Relaxed structures: NiPtAg6Cu8

Biaxial strain was applied to NiPtAg6Cu8 in the (010) plane. Positive strain is tensile. Indices refer to the conventional cell of the ordered crystal (Pm). On the hexagonal axes of the simpler crystal in which Ni and Pt aren't told apart, (010) is of the type {11-20}. The atoms and the rest of the lattice relaxed, so that the only stress is the imposed one.

NiPtAg6Cu8 (Pm), -2.4% biaxial strain in the (010) plane, relaxed in PBEsol:
{"group": "Pm", "cell": {"a": 4.554, "b": 2.783, "c": 16.92, "beta": 94.78}, "sites": [["Ag", "1a", 0.0055, 0, 0.9847], ["Ag", "1a", 0.3763, 0, 0.1277], ["Ag", "1a", 0.7495, 0, 0.2701], ["Ag", "1b", 0.2496, 0.5, 0.2701], ["Ag", "1b", 0.5023, 0.5, 0.9871], ["Ag", "1b", 0.877, 0.5, 0.1275], ["Cu", "1a", 0.1246, 0, 0.3974], ["Cu", "1a", 0.2383, 0, 0.736], ["Cu", "1a", 0.4972, 0, 0.5101], ["Cu", "1a", 0.8744, 0, 0.6214], ["Cu", "1b", 0.372, 0.5, 0.6232], ["Cu", "1b", 0.6242, 0.5, 0.3978], ["Cu", "1b", 0.7589, 0.5, 0.7335], ["Cu", "1b", 0.9998, 0.5, 0.5094], ["Ni", "1b", 0.1258, 0.5, 0.8528], ["Pt", "1a", 0.6245, 0, 0.8514]]}

NiPtAg6Cu8 (Pm), -1.2% biaxial strain in the (010) plane, relaxed in PBEsol:
{"group": "Pm", "cell": {"a": 4.61, "b": 2.743, "c": 17.128, "beta": 94.78}, "sites": [["Ag", "1a", 0.0018, 0, 0.9842], ["Ag", "1a", 0.3768, 0, 0.1275], ["Ag", "1a", 0.7539, 0, 0.2698], ["Ag", "1b", 0.2539, 0.5, 0.2699], ["Ag", "1b", 0.4991, 0.5, 0.9872], ["Ag", "1b", 0.8776, 0.5, 0.1272], ["Cu", "1a", 0.1291, 0, 0.3973], ["Cu", "1a", 0.2358, 0, 0.7362], ["Cu", "1a", 0.4997, 0, 0.5101], ["Cu", "1a", 0.8743, 0, 0.6218], ["Cu", "1b", 0.002, 0.5, 0.5095], ["Cu", "1b", 0.3721, 0.5, 0.6235], ["Cu", "1b", 0.6288, 0.5, 0.3976], ["Cu", "1b", 0.7555, 0.5, 0.734], ["Ni", "1b", 0.1206, 0.5, 0.8527], ["Pt", "1a", 0.6188, 0, 0.8516]]}

NiPtAg6Cu8 (Pm), +1.2% biaxial strain in the (010) plane, relaxed in PBEsol:
{"group": "Pm", "cell": {"a": 4.722, "b": 2.68, "c": 17.544, "beta": 94.78}, "sites": [["Ag", "1a", 0.3786, 0, 0.1273], ["Ag", "1a", 0.7622, 0, 0.2697], ["Ag", "1a", 0.9959, 0, 0.9826], ["Ag", "1b", 0.2622, 0.5, 0.27], ["Ag", "1b", 0.4939, 0.5, 0.987], ["Ag", "1b", 0.8792, 0.5, 0.1263], ["Cu", "1a", 0.1368, 0, 0.3975], ["Cu", "1a", 0.2306, 0, 0.7366], ["Cu", "1a", 0.5038, 0, 0.5104], ["Cu", "1a", 0.8738, 0, 0.6226], ["Cu", "1b", 0.0055, 0.5, 0.5099], ["Cu", "1b", 0.3718, 0.5, 0.6239], ["Cu", "1b", 0.6366, 0.5, 0.3977], ["Cu", "1b", 0.7491, 0.5, 0.7348], ["Ni", "1b", 0.1113, 0.5, 0.8521], ["Pt", "1a", 0.6085, 0, 0.8515]]}

NiPtAg6Cu8 (Pm), +2.4% biaxial strain in the (010) plane, relaxed in PBEsol:
{"group": "Pm", "cell": {"a": 4.778, "b": 2.658, "c": 17.752, "beta": 94.78}, "sites": [["Ag", "1a", 0.3798, 0, 0.1274], ["Ag", "1a", 0.7673, 0, 0.2701], ["Ag", "1a", 0.9926, 0, 0.9814], ["Ag", "1b", 0.2672, 0.5, 0.2705], ["Ag", "1b", 0.4911, 0.5, 0.9867], ["Ag", "1b", 0.8803, 0.5, 0.1258], ["Cu", "1a", 0.1408, 0, 0.3981], ["Cu", "1a", 0.2276, 0, 0.7366], ["Cu", "1a", 0.5058, 0, 0.5107], ["Cu", "1a", 0.8732, 0, 0.6229], ["Cu", "1b", 0.0071, 0.5, 0.5103], ["Cu", "1b", 0.3712, 0.5, 0.624], ["Cu", "1b", 0.6407, 0.5, 0.3982], ["Cu", "1b", 0.7457, 0.5, 0.7349], ["Ni", "1b", 0.1066, 0.5, 0.8515], ["Pt", "1a", 0.6029, 0, 0.8512]]}

NiPtAg6Cu8 (Pm), +2.4% biaxial strain in the (010) plane, other dimensions held, relaxed in PBEsol:
{"group": "Pm", "cell": {"a": 4.778, "b": 2.706, "c": 17.752, "beta": 94.78}, "sites": [["Ag", "1a", 0.3781, 0, 0.1268], ["Ag", "1a", 0.7631, 0, 0.2703], ["Ag", "1a", 0.9944, 0, 0.9815], ["Ag", "1b", 0.2631, 0.5, 0.2704], ["Ag", "1b", 0.4927, 0.5, 0.9859], ["Ag", "1b", 0.8787, 0.5, 0.1259], ["Cu", "1a", 0.1379, 0, 0.3982], ["Cu", "1a", 0.2303, 0, 0.7367], ["Cu", "1a", 0.5044, 0, 0.5108], ["Cu", "1a", 0.8741, 0, 0.623], ["Cu", "1b", 0.006, 0.5, 0.5104], ["Cu", "1b", 0.372, 0.5, 0.6241], ["Cu", "1b", 0.6374, 0.5, 0.3984], ["Cu", "1b", 0.7494, 0.5, 0.7351], ["Ni", "1b", 0.1108, 0.5, 0.8515], ["Pt", "1a", 0.6074, 0, 0.8509]]}
